Relaxed structures: WMo3S3Te5

Biaxial strain was applied to WMo3S3Te5 in the (001) plane. Positive strain is tensile. Indices refer to the conventional cell of the ordered crystal (Pm). The atoms and the rest of the lattice relaxed, so that the only stress is the imposed one.

WMo3S3Te5 (Pm), -1.6% biaxial strain in the (001) plane, relaxed in rev-vdW-DF2 (VASP):
{"group": "Pm", "cell": {"a": 5.736, "b": 3.339, "c": 14.072, "beta": 92.3}, "sites": [["Mo", "1a", 0.2038, 0, 0.7562], ["Mo", "1a", 0.8037, 0, 0.2481], ["Mo", "1b", 0.3046, 0.5, 0.2481], ["S", "1a", 0.1268, 0, 0.1444], ["S", "1b", 0.3714, 0.5, 0.8626], ["S", "1b", 0.6473, 0.5, 0.3526], ["Te", "1a", 0.1512, 0, 0.3857], ["Te", "1a", 0.8494, 0, 0.6237], ["Te", "1a", 0.8808, 0, 0.8928], ["Te", "1b", 0.3491, 0.5, 0.6179], ["Te", "1b", 0.6232, 0.5, 0.1094], ["W", "1b", 0.6887, 0.5, 0.7584]]}

WMo3S3Te5 (Pm), -0.8% biaxial strain in the (001) plane, relaxed in rev-vdW-DF2 (VASP):
{"group": "Pm", "cell": {"a": 5.783, "b": 3.366, "c": 14.009, "beta": 92.23}, "sites": [["Mo", "1a", 0.2043, 0, 0.7562], ["Mo", "1a", 0.8041, 0, 0.248], ["Mo", "1b", 0.305, 0.5, 0.2481], ["S", "1a", 0.1276, 0, 0.1446], ["S", "1b", 0.3705, 0.5, 0.8626], ["S", "1b", 0.6471, 0.5, 0.3522], ["Te", "1a", 0.1511, 0, 0.3856], ["Te", "1a", 0.8496, 0, 0.6243], ["Te", "1a", 0.8799, 0, 0.8925], ["Te", "1b", 0.3494, 0.5, 0.6179], ["Te", "1b", 0.6241, 0.5, 0.1095], ["W", "1b", 0.6874, 0.5, 0.7586]]}

WMo3S3Te5 (Pm), +0.8% biaxial strain in the (001) plane, relaxed in rev-vdW-DF2 (VASP):
{"group": "Pm", "cell": {"a": 5.876, "b": 3.42, "c": 13.892, "beta": 92.17}, "sites": [["Mo", "1a", 0.2052, 0, 0.7562], ["Mo", "1a", 0.8047, 0, 0.2479], ["Mo", "1b", 0.3055, 0.5, 0.248], ["S", "1a", 0.1286, 0, 0.1449], ["S", "1b", 0.3694, 0.5, 0.8625], ["S", "1b", 0.647, 0.5, 0.3516], ["Te", "1a", 0.1512, 0, 0.3852], ["Te", "1a", 0.8496, 0, 0.6254], ["Te", "1a", 0.8785, 0, 0.8919], ["Te", "1b", 0.3494, 0.5, 0.618], ["Te", "1b", 0.6257, 0.5, 0.1096], ["W", "1b", 0.6852, 0.5, 0.7589]]}

WMo3S3Te5 (Pm), +1.6% biaxial strain in the (001) plane, relaxed in rev-vdW-DF2 (VASP):
{"group": "Pm", "cell": {"a": 5.923, "b": 3.447, "c": 13.834, "beta": 92.14}, "sites": [["Mo", "1a", 0.2057, 0, 0.7562], ["Mo", "1a", 0.8049, 0, 0.2479], ["Mo", "1b", 0.3057, 0.5, 0.2479], ["S", "1a", 0.1289, 0, 0.1451], ["S", "1b", 0.3691, 0.5, 0.8624], ["S", "1b", 0.6468, 0.5, 0.3513], ["Te", "1a", 0.1512, 0, 0.3851], ["Te", "1a", 0.8497, 0, 0.6259], ["Te", "1a", 0.8779, 0, 0.8915], ["Te", "1b", 0.3495, 0.5, 0.6181], ["Te", "1b", 0.6263, 0.5, 0.1096], ["W", "1b", 0.6843, 0.5, 0.7589]]}

WMo3S3Te5 (Pm), +1.6% biaxial strain in the (001) plane, other dimensions held, relaxed in rev-vdW-DF2 (VASP):
{"group": "Pm", "cell": {"a": 5.923, "b": 3.447, "c": 13.952, "beta": 92.24}, "sites": [["Mo", "1a", 0.2062, 0, 0.7562], ["Mo", "1a", 0.8045, 0, 0.2478], ["Mo", "1b", 0.3052, 0.5, 0.248], ["S", "1a", 0.1281, 0, 0.146], ["S", "1b", 0.37, 0.5, 0.8615], ["S", "1b", 0.6468, 0.5, 0.3504], ["Te", "1a", 0.1511, 0, 0.3842], ["Te", "1a", 0.8498, 0, 0.6269], ["Te", "1a", 0.8788, 0, 0.8905], ["Te", "1b", 0.3494, 0.5, 0.6191], ["Te", "1b", 0.6253, 0.5, 0.1106], ["W", "1b", 0.6848, 0.5, 0.7588]]}
